Relaxed structures: NaRhO2

Biaxial strain was applied to NaRhO2 in the (11-20) plane. Positive strain is tensile. The atoms and the rest of the lattice relaxed, so that the only stress is the imposed one.

NaRhO2 (R-3m), +1% biaxial strain in the (11-20) plane, relaxed in PBEsol (Quantum ESPRESSO):
{"group": "C2/m", "cell": {"a": 5.469, "b": 3.108, "c": 5.457, "beta": 109.51}, "sites": [["Na", "2a", 0, 0, 0], ["O", "4i", 0.2331, 0, 0.6947], ["Rh", "2d", 0, 0.5, 0.5]]}

NaRhO2 (R-3m), +1% biaxial strain in the (11-20) plane, relaxed in PBE (SIESTA):
{"group": "C2/m", "cell": {"a": 5.538, "b": 3.147, "c": 5.554, "beta": 109.41}, "sites": [["Na", "2a", 0, 0, 0], ["O", "4i", 0.2333, 0, 0.6957], ["Rh", "2d", 0, 0.5, 0.5]]}

NaRhO2 (R-3m), +2% biaxial strain in the (11-20) plane, relaxed in PBEsol (Quantum ESPRESSO):
{"group": "C2/m", "cell": {"a": 5.523, "b": 3.089, "c": 5.511, "beta": 109.51}, "sites": [["Na", "2a", 0, 0, 0], ["O", "4i", 0.234, 0, 0.6932], ["Rh", "2d", 0, 0.5, 0.5]]}

NaRhO2 (R-3m), +2% biaxial strain in the (11-20) plane, relaxed in PBE (SIESTA):
{"group": "C2/m", "cell": {"a": 5.592, "b": 3.13, "c": 5.609, "beta": 109.41}, "sites": [["Na", "2a", 0, 0, 0], ["O", "4i", 0.2341, 0, 0.6942], ["Rh", "2d", 0, 0.5, 0.5]]}

NaRhO2 (R-3m), +3% biaxial strain in the (11-20) plane, relaxed in PBEsol (Quantum ESPRESSO):
{"group": "C2/m", "cell": {"a": 5.577, "b": 3.071, "c": 5.565, "beta": 109.51}, "sites": [["Na", "2a", 0, 0, 0], ["O", "4i", 0.2349, 0, 0.6916], ["Rh", "2d", 0, 0.5, 0.5]]}

NaRhO2 (R-3m), +3% biaxial strain in the (11-20) plane, relaxed in PBE (SIESTA):
{"group": "C2/m", "cell": {"a": 5.647, "b": 3.113, "c": 5.664, "beta": 109.41}, "sites": [["Na", "2a", 0, 0, 0], ["O", "4i", 0.2349, 0, 0.6927], ["Rh", "2d", 0, 0.5, 0.5]]}

NaRhO2 (R-3m), +3% biaxial strain in the (11-20) plane, other dimensions held, relaxed in PBEsol (Quantum ESPRESSO):
{"group": "C2/m", "cell": {"a": 5.577, "b": 3.126, "c": 5.565, "beta": 109.51}, "sites": [["Na", "2a", 0, 0, 0], ["O", "4i", 0.2323, 0, 0.689], ["Rh", "2d", 0, 0.5, 0.5]]}

NaRhO2 (R-3m), +3% biaxial strain in the (11-20) plane, other dimensions held, relaxed in PBE (SIESTA):
{"group": "C2/m", "cell": {"a": 5.647, "b": 3.165, "c": 5.664, "beta": 109.41}, "sites": [["Na", "2a", 0, 0, 0], ["O", "4i", 0.2325, 0, 0.6904], ["Rh", "2d", 0, 0.5, 0.5]]}
